Mg2Zn5Se2Te5 (R3m)

This crystal was derived from Mg2Cd5Se2Te5 (R3m; itself made from CdTe by substitution) by replacing Cd by Zn.

Method
r2SCAN: meta-GGA DFT (our DFT code), gave the structure
HSE06: hybrid DFT (our DFT code), at the r2SCAN geometry
PBEsol: plane-wave DFT (our DFT code), relaxed for itself
SevenNet-0: machine-learned potential, relaxed for itself

Computing times, on virtual CPUs of a shared AMD EPYC server
Method | k-points | One run
r2SCAN (our DFT code) | 8×8×8 | 4.6 min on 2 CPUs
r2SCAN (VASP) | 8×8×8 | not given
PBEsol (our DFT code) | 8×8×8 | 3.1 min on 2 CPUs
r2SCAN (our DFT code, second run) | 8×8×8 | 2.6 min on 6 CPUs
HSE06 (our DFT code) | 4×4×4 | 79 s on 6 CPUs
SevenNet-0 | n/a | under 1 s on 1 CPU
One run is the wall time to compute the 14-atom cell from scratch, at fixed geometry with those k-points, plus any analysis of its bands, orbitals and charges, which differs between methods.

Spin-orbit coupling is left out of the properties listed below, though the crystal holds Te.

Properties
Property | r2SCAN | HSE06 | PBEsol | SevenNet-0
Band gap (eV) | 1.07 | 1.53 | 0.58 | n/a
Formation energy (eV/atom) | −0.778 | n/a | −0.591 | −0.676
Volume per atom (Å³) | 28.09 | n/a | 27.56 | 28.94
Bulk modulus (GPa) | n/a | n/a | n/a | 43
Harmonic-mean electron mass (m_e) | 0.177 | n/a | 0.120 | n/a
Harmonic-mean hole mass (m_e) | 0.32 | n/a | 0.26 | n/a

In r2SCAN the gap is direct; the valence edge is mainly Te p.

Stability
At 0 K, SevenNet-0 finds no imaginary vibration in a supercell of 56 atoms.

Structure
The crystal is trigonal (R3m). Its primitive cell in extended XYZ format, in Å:
14
Lattice="-4.2963 0 0 2.1482 -3.7207 0 2.1482 1.2402 24.5983" pbc="T T T"
Mg 0 0 0.25
Mg -2.148 -1.24 6.758
Se -2.148 -1.24 4.178
Se 0 -2.48 1.02
Zn 0 0 21.13
Zn 2.148 -1.24 17.594
Zn 0 -2.48 14.052
Zn 0 0 10.515
Zn 0 -2.48 3.478
Te 0 -2.48 22.043
Te 0 0 18.49
Te 2.148 -1.24 14.95
Te 0 -2.48 11.408
Te 0 0 7.871